Relaxed structures: YC2

The amount of S in YC2 was varied, by putting it in place of one C atom in cells of 48, 24 and 15 atoms. In each cell the atoms and the lattice relaxed.

S substituting for C in YC2 (I4/mmm), 3.12% S, relaxed in r2SCAN:
{"group": "I4mm", "cell": {"a": 10.406, "c": 12.494}, "sites": [["C", "2a", 0, 0, 0.3098], ["C", "2a", 0, 0, 0.6819], ["C", "2a", 0, 0, 0.7857], ["C", "4b", 0, 0.5, 0.2004], ["C", "4b", 0, 0.5, 0.3037], ["C", "8c", 0.2493, 0.2493, 0.2009], ["C", "8c", 0.2494, 0.2494, 0.8044], ["C", "8d", 0, 0.2497, 0.949], ["C", "8d", 0, 0.2525, 0.5542], ["C", "8d", 0, 0.253, 0.451], ["C", "8d", 0, 0.2544, 0.0524], ["S", "2a", 0, 0, 0.1731], ["Y", "2a", 0, 0, 0.4916], ["Y", "2a", 0, 0, 0.9674], ["Y", "4b", 0, 0.5, 0.0012], ["Y", "8c", 0.2494, 0.2494, 0.0026], ["Y", "8d", 0, 0.2463, 0.2552], ["Y", "8d", 0, 0.25, 0.7503]]}

S substituting for C in YC2 (I4/mmm), 3.12% S, relaxed in PBEsol:
{"group": "I4mm", "cell": {"a": 10.257, "c": 12.416}, "sites": [["C", "2a", 0, 0, 0.308], ["C", "2a", 0, 0, 0.6798], ["C", "2a", 0, 0, 0.7846], ["C", "4b", 0, 0.5, 0.1996], ["C", "4b", 0, 0.5, 0.3043], ["C", "8c", 0.2494, 0.2494, 0.2007], ["C", "8c", 0.2494, 0.2494, 0.8055], ["C", "8d", 0, 0.2495, 0.9487], ["C", "8d", 0, 0.2519, 0.555], ["C", "8d", 0, 0.2525, 0.4505], ["C", "8d", 0, 0.2535, 0.0534], ["S", "2a", 0, 0, 0.1713], ["Y", "2a", 0, 0, 0.4901], ["Y", "2a", 0, 0, 0.9664], ["Y", "4b", 0, 0.5, 0.0011], ["Y", "8c", 0.2494, 0.2494, 0.0031], ["Y", "8d", 0, 0.2476, 0.2552], ["Y", "8d", 0, 0.2506, 0.7506]]}

S substituting for C in YC2 (I4/mmm), 3.12% S, relaxed in HSE06:
{"group": "I4mm", "cell": {"a": 10.384, "c": 12.449}, "sites": [["C", "2a", 0, 0, 0.3091], ["C", "2a", 0, 0, 0.6808], ["C", "2a", 0, 0, 0.7847], ["C", "4b", 0, 0.5, 0.1998], ["C", "4b", 0, 0.5, 0.303], ["C", "8c", 0.2493, 0.2493, 0.2012], ["C", "8c", 0.2493, 0.2493, 0.8047], ["C", "8d", 0, 0.2502, 0.9493], ["C", "8d", 0, 0.2528, 0.5544], ["C", "8d", 0, 0.2532, 0.4513], ["C", "8d", 0, 0.2544, 0.0526], ["S", "2a", 0, 0, 0.1719], ["Y", "2a", 0, 0, 0.4903], ["Y", "2a", 0, 0, 0.9662], ["Y", "4b", 0, 0.5, 0.0006], ["Y", "8c", 0.2493, 0.2493, 0.0028], ["Y", "8d", 0, 0.2448, 0.2555], ["Y", "8d", 0, 0.2499, 0.7506]]}

S substituting for C in YC2 (I4/mmm), 3.12% S, relaxed in HISS:
{"group": "I4mm", "cell": {"a": 10.389, "c": 12.427}, "sites": [["C", "2a", 0, 0, 0.3091], ["C", "2a", 0, 0, 0.6813], ["C", "2a", 0, 0, 0.7846], ["C", "4b", 0, 0.5, 0.2001], ["C", "4b", 0, 0.5, 0.3024], ["C", "8c", 0.2492, 0.2492, 0.2016], ["C", "8c", 0.2493, 0.2493, 0.8043], ["C", "8d", 0, 0.2505, 0.9497], ["C", "8d", 0, 0.2532, 0.5541], ["C", "8d", 0, 0.2534, 0.4517], ["C", "8d", 0, 0.2546, 0.0522], ["S", "2a", 0, 0, 0.172], ["Y", "2a", 0, 0, 0.4903], ["Y", "2a", 0, 0, 0.9665], ["Y", "4b", 0, 0.5, 0.0004], ["Y", "8c", 0.2495, 0.2495, 0.0028], ["Y", "8d", 0, 0.2439, 0.2557], ["Y", "8d", 0, 0.2497, 0.7505]]}

S substituting for C in YC2 (I4/mmm), 6.25% S, relaxed in r2SCAN:
{"group": "I4mm", "cell": {"a": 7.379, "c": 12.583}, "sites": [["C", "2a", 0, 0, 0.2143], ["C", "2a", 0, 0, 0.3166], ["C", "2a", 0, 0, 0.6892], ["C", "4b", 0, 0.5, 0.1928], ["C", "4b", 0, 0.5, 0.2958], ["C", "8c", 0.2456, 0.2456, 0.0474], ["C", "8c", 0.2467, 0.2467, 0.4451], ["S", "2a", 0, 0, 0.8252], ["Y", "2a", 0, 0, 0.0305], ["Y", "2a", 0, 0, 0.5101], ["Y", "4b", 0, 0.5, 0.4945], ["Y", "8c", 0.2482, 0.2482, 0.7445]]}

S substituting for C in YC2 (I4/mmm), 6.25% S, relaxed in PBEsol:
{"group": "I4mm", "cell": {"a": 7.27, "c": 12.501}, "sites": [["C", "2a", 0, 0, 0.2152], ["C", "2a", 0, 0, 0.3188], ["C", "2a", 0, 0, 0.6907], ["C", "4b", 0, 0.5, 0.1919], ["C", "4b", 0, 0.5, 0.2961], ["C", "8c", 0.2463, 0.2463, 0.0474], ["C", "8c", 0.2472, 0.2472, 0.4437], ["S", "2a", 0, 0, 0.827], ["Y", "2a", 0, 0, 0.0317], ["Y", "2a", 0, 0, 0.511], ["Y", "4b", 0, 0.5, 0.4941], ["Y", "8c", 0.2486, 0.2486, 0.7442]]}

S substituting for C in YC2 (I4/mmm), 6.25% S, relaxed in HSE06:
{"group": "I4mm", "cell": {"a": 7.36, "c": 12.538}, "sites": [["C", "2a", 0, 0, 0.2161], ["C", "2a", 0, 0, 0.3182], ["C", "2a", 0, 0, 0.6904], ["C", "4b", 0, 0.5, 0.1927], ["C", "4b", 0, 0.5, 0.2957], ["C", "8c", 0.2456, 0.2456, 0.0465], ["C", "8c", 0.2466, 0.2466, 0.4443], ["S", "2a", 0, 0, 0.8269], ["Y", "2a", 0, 0, 0.0317], ["Y", "2a", 0, 0, 0.5123], ["Y", "4b", 0, 0.5, 0.4946], ["Y", "8c", 0.2472, 0.2472, 0.7437]]}

S substituting for C in YC2 (I4/mmm), 6.25% S, relaxed in HISS:
{"group": "I4mm", "cell": {"a": 7.362, "c": 12.519}, "sites": [["C", "2a", 0, 0, 0.2163], ["C", "2a", 0, 0, 0.3175], ["C", "2a", 0, 0, 0.6905], ["C", "4b", 0, 0.5, 0.1933], ["C", "4b", 0, 0.5, 0.2955], ["C", "8c", 0.2454, 0.2454, 0.0461], ["C", "8c", 0.2464, 0.2464, 0.4447], ["S", "2a", 0, 0, 0.8266], ["Y", "2a", 0, 0, 0.0312], ["Y", "2a", 0, 0, 0.5127], ["Y", "4b", 0, 0.5, 0.4949], ["Y", "8c", 0.2466, 0.2466, 0.7436]]}

S substituting for C in YC2 (I4/mmm), 10% S, relaxed in r2SCAN:
15
Lattice="0.0175 -0.0536 -6.2978 1.7479 5.6136 3.1907 5.692 -2.0261 -3.1815" pbc="T T T"
C 5.655 1.696 -6.842
Y 3.669 -0.126 -6.194
C 5.442 -1.803 -5.896
C 5.573 1.721 -5.56
Y 5.562 -1.877 -3.668
C 3.77 -0.079 -3.693
C 3.6 3.66 -3.621
Y 1.765 1.768 -3.1
Y 5.704 1.769 -3.051
C 3.771 -0.095 -2.401
C 3.76 3.476 -2.364
S 2.165 5.187 -0.996
C 1.805 1.813 -0.606
Y 3.793 3.58 0.166
C 1.819 1.918 0.681

S substituting for C in YC2 (I4/mmm), 10% S, relaxed in PBEsol:
15
Lattice="-0.0319 -0.0239 -6.2653 1.764 5.5102 3.1625 5.5412 -1.949 -3.112" pbc="T T T"
C 5.483 1.719 -6.781
Y 3.547 -0.068 -6.132
C 5.33 -1.768 -5.833
C 5.417 1.759 -5.49
C 3.645 -0.027 -3.658
Y 5.407 -1.809 -3.624
C 3.506 3.651 -3.547
Y 1.74 1.766 -3.087
Y 5.555 1.756 -2.997
C 3.673 -0.066 -2.354
C 3.696 3.435 -2.288
S 2.146 5.103 -1.065
C 1.768 1.807 -0.613
Y 3.702 3.568 0.226
C 1.799 1.886 0.685

S substituting for C in YC2 (I4/mmm), 10% S, relaxed in HSE06:
15
Lattice="0.0252 -0.0565 -6.2736 1.7339 5.6041 3.179 5.6942 -2.0335 -3.1771" pbc="T T T"
C 5.651 1.69 -6.822
Y 3.671 -0.139 -6.166
C 5.441 -1.807 -5.893
C 5.577 1.709 -5.545
Y 5.567 -1.883 -3.671
C 3.778 -0.088 -3.676
C 3.598 3.636 -3.612
Y 1.754 1.757 -3.087
Y 5.709 1.766 -3.048
C 3.773 -0.099 -2.39
C 3.744 3.466 -2.356
S 2.165 5.169 -0.996
C 1.802 1.809 -0.6
Y 3.787 3.568 0.159
C 1.807 1.909 0.682

S substituting for C in YC2 (I4/mmm), 10% S, relaxed in HISS:
15
Lattice="0.0567 -0.0722 -6.2541 1.7003 5.6207 3.1741 5.7454 -2.0734 -3.2004" pbc="T T T"
C 5.709 1.656 -6.817
Y 3.724 -0.183 -6.169
C 5.465 -1.815 -5.895
C 5.64 1.663 -5.549
Y 5.628 -1.923 -3.666
C 3.828 -0.125 -3.677
C 3.618 3.61 -3.649
Y 1.739 1.756 -3.077
Y 5.743 1.761 -3.064
C 3.811 -0.123 -2.406
C 3.733 3.473 -2.396
S 2.155 5.174 -0.934
C 1.811 1.8 -0.591
Y 3.818 3.525 0.108
C 1.797 1.903 0.676
